Computed properties of Ti4CN2 (I4/mmm)

This crystal was derived from Hf4CN2 (I4/mmm; itself made from Hf4N3 by substitution) by replacing Hf by Ti.

Method
The geometry is from PBEsol (GPAW, 850 eV cutoff) under symmetry constraints. Values from the machine-learned potential SevenNet-0 follow a separate relaxation.

Computing times, on virtual CPUs of a shared server
Method | k-points | One run
PBEsol (GPAW) | 12×12×12 | 3.4 min on 8 CPUs
SevenNet-0 | n/a | under 1 s on 1 CPU
One run is the wall time to compute the 7-atom cell from scratch, at fixed geometry with those k-points, plus any analysis of its bands, orbitals and charges, which differs between methods.

The density of states is a broadened average over interpolated bands, and can be 20% or more from the value at the Fermi level itself. The formation energy's elemental references include diamond-cubic C.

Structure
data_Ti4CN2
_symmetry_space_group_name_H-M 'I4/mmm'
_symmetry_Int_Tables_number 139
_cell_length_a 4.211
_cell_length_b 4.211
_cell_length_c 8.534
_cell_angle_alpha 90
_cell_angle_beta 90
_cell_angle_gamma 90
loop_
_atom_site_label
_atom_site_fract_x
_atom_site_fract_y
_atom_site_fract_z
C1 0 0 0.5
N1 0 0.5 0.25
Ti1 0 0 0.2636
Ti2 0 0.5 0

Properties
Method | Formation energy (eV/atom) | Volume per atom (Å³) | Bulk modulus (GPa) | Density of states at E_F (states/eV per atom)
PBEsol | −1.426 | 10.81 | n/a | 0.59
SevenNet-0 | −1.434 | 11.02 | 262 | n/a

It has no band gap in PBEsol, and the states at the Fermi level are mainly Ti d.

Stability
At 0 K, SevenNet-0 finds no imaginary vibration in a supercell of 56 atoms.